Computed properties of Ca4BiTe2Br (I4/mmm)

The starting structure is a calculated one from the Alexandria database (agm004850439).

r2SCAN: meta-GGA DFT (our DFT code), gave the structure
HSE06: hybrid DFT (our DFT code), at the r2SCAN geometry
PBEsol: plane-wave DFT (our DFT code), relaxed for itself
MACE-MPA-0: machine-learned potential, relaxed for itself

Computing times, on virtual CPUs of a shared AMD EPYC server
Method | k-points | One run
r2SCAN (our DFT code) | 5×5×5 | 70 s on 1 CPU
PBEsol (our DFT code) | 5×5×5 | 27 s on 1 CPU
r2SCAN+D3(BJ) (our DFT code) | 5×5×5 | 49 s on 1 CPU
revM06 (VASP) | 3×3×3 | not given
HSE06 (our DFT code) | 3×3×3 | 56 s on 1 CPU
MACE-MPA-0 | n/a | under 1 s on 1 CPU
One run is the wall time to compute the 8-atom cell from scratch, at fixed geometry with those k-points, plus any analysis of its bands, orbitals and charges, which differs between methods.

Spin-orbit coupling is left out of the properties listed below, though the crystal holds Bi and Te. The formation energy's elemental references include the Br2 molecule.

Property | Method and value
Band gap (eV) | r2SCAN gives 1.45, HSE06 gives 1.81, PBEsol gives 0.94
Formation energy (eV/atom) | r2SCAN gives −1.746, PBEsol gives −1.518, MACE-MPA-0 gives −1.508
Volume per atom (Å³) | r2SCAN gives 32.31, PBEsol gives 31.00, MACE-MPA-0 gives 32.90
Mean static permittivity | r2SCAN gives 13.4
Bulk modulus (GPa) | PBEsol gives 36, MACE-MPA-0 gives 29
Harmonic-mean hole mass (m_e) | r2SCAN gives 0.51, PBEsol gives 0.40
Long-wavelength refractive index | r2SCAN gives 2.52

In r2SCAN the gap is direct; the valence edge is mainly Bi p and Te p; the conduction edge is mainly Ca d. revM06 typically makes a semiconductor's gap 1.3 eV too wide. The hybrid revM06 in the program VASP disagrees on the band gap, giving 3.25 eV.

At 0 K, r2SCAN finds no imaginary vibration at the zone centre.

The crystal is tetragonal (I4/mmm). Its primitive cell in POSCAR format:
Ca4BiTe2Br
1.0
-3.1697 3.1697 6.4312
3.1697 -3.1697 6.4312
3.1697 3.1697 -6.4312
Ca Br Te Bi
4 1 2 1
Direct
0.5 0 0.5
0 0.5 0.5
0.2408 0.2408 0
0.7592 0.7592 0
0.5 0.5 0
0.75 0.25 0.5
0.25 0.75 0.5
0 0 0